Relaxed structures: Sr3PtSn3

In Sr3PtSn3, one Sn atom in 12 (next to 1 Pt and 1 Sn) was replaced by Al, Ge or Sb. All runs used one cell of 28 atoms, in which the atoms and the lattice relaxed.

Al substituting for Sn (next to 1 Pt and 1 Sn) in Sr3PtSn3 (P-1), 1 in 12, relaxed in r2SCAN:
28
Lattice="5.9248 2.4057 -0.0075 -5.9264 7.221 0.0067 0.5203 -2.408 14.857" pbc="T T T"
Sn 0.901 2.412 1.151
Sr 4.311 2.435 1.173
Sr -1.616 4.786 1.171
Sn 0.893 7.221 1.166
Sr 1.608 4.814 3.519
Sr -4.317 7.22 3.531
Sn -0.811 2.411 3.578
Sn -0.815 7.214 3.576
Sr 4.139 2.403 5.705
Pt 0.79 2.403 5.834
Sr -1.771 4.814 5.75
Pt 0.797 7.222 5.841
Sn 1.562 0.008 6.884
Sn 1.556 4.805 6.87
Sn -0.989 2.38 8.014
Sn -0.993 7.242 8.009
Pt -0.275 4.814 8.998
Pt -0.18 -0.003 9.128
Sr 2.333 2.393 9.147
Sr -3.616 4.824 9.13
Al 1.162 -0.007 11.212
Sr 4.784 -0.057 11.332
Sr -1.122 2.464 11.348
Sn 1.335 4.818 11.28
Sn -0.351 -0.006 13.613
Sr 2.142 2.4 13.647
Sr -3.804 4.818 13.669
Sn -0.391 4.815 13.708

Al substituting for Sn (next to 1 Pt and 1 Sn) in Sr3PtSn3 (P-1), 1 in 12, relaxed in PBEsol:
28
Lattice="5.8513 2.3802 -0.0073 -5.8531 7.1449 0.0067 0.514 -2.3823 14.7136" pbc="T T T"
Sn 0.902 2.388 1.143
Sr 4.258 2.409 1.165
Sr -1.595 4.735 1.162
Sn 0.894 7.144 1.152
Sn -0.804 2.385 3.545
Sr 1.596 4.763 3.494
Sr -4.256 7.143 3.504
Sn -0.809 7.138 3.541
Sr 4.085 2.376 5.646
Sr -1.748 4.764 5.689
Pt 0.786 2.38 5.774
Pt 0.792 7.144 5.777
Sn 1.556 0.007 6.827
Sn 1.562 4.756 6.819
Sn -1.009 2.357 7.921
Sn -1.006 7.163 7.917
Pt -0.277 4.762 8.922
Pt -0.196 -0.003 9.034
Sr 2.296 2.365 9.066
Sr -3.574 4.778 9.052
Al 1.159 -0.008 11.11
Sr 4.72 -0.049 11.217
Sr -1.109 2.431 11.232
Sn 1.323 4.768 11.169
Sn -0.352 -0.006 13.491
Sr 2.122 2.373 13.51
Sr -3.752 4.771 13.529
Sn -0.392 4.765 13.575

Al substituting for Sn (next to 1 Pt and 1 Sn) in Sr3PtSn3 (P-1), 1 in 12, relaxed in HSE06:
28
Lattice="5.9306 2.4096 -0.0111 -5.9314 7.2309 0.0101 0.5116 -2.4117 14.8063" pbc="T T T"
Sn 0.895 2.417 1.147
Sr 4.311 2.44 1.168
Sr -1.622 4.791 1.168
Sn 0.889 7.232 1.164
Sr 1.62 4.82 3.496
Sr -4.31 7.23 3.517
Sn -0.802 2.415 3.572
Sn -0.805 7.223 3.57
Sr 4.145 2.407 5.678
Sr -1.768 4.82 5.731
Pt 0.794 2.409 5.825
Pt 0.802 7.232 5.831
Sn 1.568 4.811 6.846
Sn 1.568 0.009 6.864
Sn -1.004 2.381 7.989
Sn -1.004 7.254 7.984
Pt -0.284 4.82 8.952
Pt -0.199 -0.005 9.081
Sr 2.322 2.396 9.117
Sr -3.628 4.832 9.103
Al 1.144 -0.008 11.16
Sn 1.32 4.826 11.237
Sr 4.77 -0.062 11.299
Sr -1.145 2.474 11.32
Sn -0.354 -0.009 13.563
Sr 2.138 2.403 13.599
Sr -3.812 4.824 13.627
Sn -0.396 4.822 13.665

Ge substituting for Sn (next to 1 Pt and 1 Sn) in Sr3PtSn3 (P-1), 1 in 12, relaxed in r2SCAN:
28
Lattice="5.8915 2.3987 0.0052 -5.8965 7.2082 -0.0066 0.5512 -2.4042 14.8288" pbc="T T T"
Sn 0.904 2.403 1.136
Sn 0.904 7.207 1.13
Sr 4.295 2.404 1.185
Sr -1.604 4.797 1.166
Sr 1.609 4.807 3.516
Sr -4.285 7.205 3.511
Sn -0.801 2.403 3.56
Sn -0.802 7.2 3.558
Sr 4.128 2.393 5.723
Sr -1.75 4.804 5.733
Pt 0.789 2.406 5.83
Pt 0.791 7.201 5.834
Sn 1.546 0.002 6.869
Sn 1.579 4.801 6.88
Sn -1.023 2.38 7.988
Sn -1.009 7.221 7.989
Pt -0.258 4.8 9.003
Pt -0.205 -0.004 9.116
Sr 2.282 2.34 9.169
Sr -3.607 4.869 9.164
Sn 1.359 4.809 11.248
Ge 1.283 -0.006 11.256
Sr 4.815 0.018 11.322
Sr -1.035 2.376 11.309
Sn -0.316 -0.005 13.602
Sr 2.154 2.365 13.571
Sr -3.745 4.84 13.563
Sn -0.352 4.801 13.654

Ge substituting for Sn (next to 1 Pt and 1 Sn) in Sr3PtSn3 (P-1), 1 in 12, relaxed in PBEsol:
28
Lattice="5.8235 2.3729 0.0049 -5.8285 7.1309 -0.0063 0.5441 -2.3785 14.6822" pbc="T T T"
Sn 0.904 2.377 1.125
Sn 0.905 7.13 1.117
Sr 4.244 2.379 1.175
Sr -1.586 4.744 1.156
Sn -0.797 2.377 3.527
Sr 1.598 4.755 3.488
Sr -4.229 7.127 3.483
Sn -0.796 7.122 3.523
Sr 4.08 2.367 5.661
Sr -1.729 4.753 5.673
Pt 0.786 2.381 5.764
Pt 0.789 7.123 5.766
Sn 1.546 0.002 6.813
Sn 1.579 4.751 6.824
Sn -1.028 2.352 7.899
Sn -1.013 7.144 7.898
Pt -0.264 4.748 8.922
Pt -0.209 -0.004 9.032
Sr 2.256 2.317 9.083
Sr -3.566 4.815 9.077
Ge 1.267 -0.006 11.141
Sn 1.346 4.759 11.136
Sr 4.745 0.014 11.205
Sr -1.032 2.354 11.194
Sr 2.132 2.339 13.433
Sr -3.701 4.789 13.426
Sn -0.321 -0.004 13.468
Sn -0.359 4.749 13.522

Ge substituting for Sn (next to 1 Pt and 1 Sn) in Sr3PtSn3 (P-1), 1 in 12, relaxed in HSE06:
28
Lattice="5.8918 2.4023 0.0024 -5.8976 7.221 -0.004 0.5445 -2.4087 14.7851" pbc="T T T"
Sn 0.898 2.408 1.132
Sn 0.898 7.22 1.127
Sr 4.291 2.408 1.181
Sr -1.608 4.805 1.165
Sr 1.618 4.816 3.497
Sr -4.277 7.218 3.495
Sn -0.792 2.408 3.556
Sn -0.792 7.212 3.554
Sr 4.131 2.397 5.701
Sr -1.748 4.812 5.713
Pt 0.791 2.41 5.824
Pt 0.792 7.212 5.829
Sn 1.552 0.002 6.848
Sn 1.586 4.809 6.857
Sn -1.038 2.384 7.965
Sn -1.024 7.232 7.966
Pt -0.266 4.808 8.965
Pt -0.218 -0.004 9.077
Sr 2.27 2.344 9.143
Sr -3.619 4.877 9.141
Ge 1.268 -0.006 11.218
Sn 1.345 4.817 11.208
Sr 4.8 0.015 11.294
Sr -1.05 2.38 11.284
Sr 2.152 2.37 13.529
Sr -3.748 4.847 13.524
Sn -0.316 -0.006 13.561
Sn -0.354 4.808 13.614

Sb substituting for Sn (next to 1 Pt and 1 Sn) in Sr3PtSn3 (P-1), 1 in 12, relaxed in r2SCAN:
28
Lattice="5.8884 2.4127 0.0017 -5.8939 7.2513 0.002 0.5387 -2.4106 14.8986" pbc="T T T"
Sn 0.907 2.415 1.164
Sr 4.295 2.392 1.218
Sr -1.598 4.851 1.215
Sn 0.901 7.25 1.159
Sr 1.608 4.832 3.542
Sr -4.285 7.248 3.548
Sn -0.802 2.411 3.578
Sn -0.796 7.245 3.591
Sr -1.745 4.835 5.742
Sr 4.153 2.412 5.766
Pt 0.8 2.42 5.853
Pt 0.801 7.241 5.867
Sn 1.568 0.002 6.884
Sn 1.569 4.83 6.894
Sn -1.033 2.437 8
Sn -1.048 7.239 8.016
Pt -0.292 0.008 9.01
Sr 2.271 2.415 9.15
Sr -3.617 4.845 9.148
Pt -0.266 4.839 9.055
Sb 1.324 0.007 11.318
Sn 1.353 4.842 11.316
Sr 4.837 0.005 11.357
Sr -1.062 2.42 11.352
Sr 2.121 2.425 13.692
Sr -3.756 4.839 13.696
Sn -0.37 4.838 13.732
Sn -0.372 0.005 13.768

Sb substituting for Sn (next to 1 Pt and 1 Sn) in Sr3PtSn3 (P-1), 1 in 12, relaxed in PBEsol:
28
Lattice="5.8231 2.386 0.0004 -5.8291 7.1722 0.0028 0.5298 -2.3849 14.7372" pbc="T T T"
Sn 0.906 2.389 1.146
Sn 0.901 7.172 1.141
Sr 4.244 2.367 1.205
Sr -1.584 4.796 1.204
Sn -0.798 2.383 3.541
Sr 1.595 4.779 3.506
Sr -4.232 7.169 3.513
Sn -0.793 7.165 3.553
Sr 4.106 2.385 5.697
Sr -1.728 4.781 5.676
Pt 0.796 2.392 5.782
Pt 0.796 7.164 5.794
Sn 1.568 0.001 6.821
Sn 1.565 4.778 6.831
Sn -1.038 2.407 7.906
Sn -1.052 7.162 7.919
Pt -0.286 0.007 8.932
Pt -0.271 4.785 8.966
Sr 2.246 2.389 9.057
Sr -3.576 4.791 9.057
Sb 1.308 0.007 11.186
Sr 4.77 0.004 11.228
Sr -1.061 2.393 11.227
Sn 1.337 4.789 11.193
Sr 2.097 2.395 13.54
Sr -3.717 4.789 13.543
Sn -0.383 0.003 13.617
Sn -0.381 4.783 13.585

Sb substituting for Sn (next to 1 Pt and 1 Sn) in Sr3PtSn3 (P-1), 1 in 12, relaxed in HSE06:
28
Lattice="5.8824 2.416 0.0007 -5.8895 7.2653 0.0034 0.5357 -2.4144 14.8543" pbc="T T T"
Sn 0.901 2.42 1.157
Sr 4.288 2.396 1.216
Sr -1.6 4.859 1.213
Sn 0.893 7.263 1.153
Sr 1.614 4.842 3.523
Sr -4.274 7.261 3.531
Sn -0.792 2.416 3.572
Sn -0.788 7.256 3.585
Sr 4.154 2.415 5.743
Sr -1.738 4.844 5.723
Pt 0.803 2.425 5.846
Pt 0.801 7.254 5.863
Sn 1.577 0.002 6.864
Sn 1.578 4.839 6.873
Sn -1.043 2.439 7.978
Sn -1.061 7.255 7.995
Pt -0.289 0.008 8.982
Pt -0.272 4.849 9.012
Sr 2.26 2.417 9.13
Sr -3.624 4.857 9.127
Sb 1.305 0.007 11.283
Sr 4.822 0.001 11.333
Sr -1.072 2.428 11.327
Sn 1.34 4.852 11.275
Sr 2.117 2.43 13.644
Sn -0.372 0.005 13.723
Sr -3.755 4.849 13.652
Sn -0.37 4.847 13.694
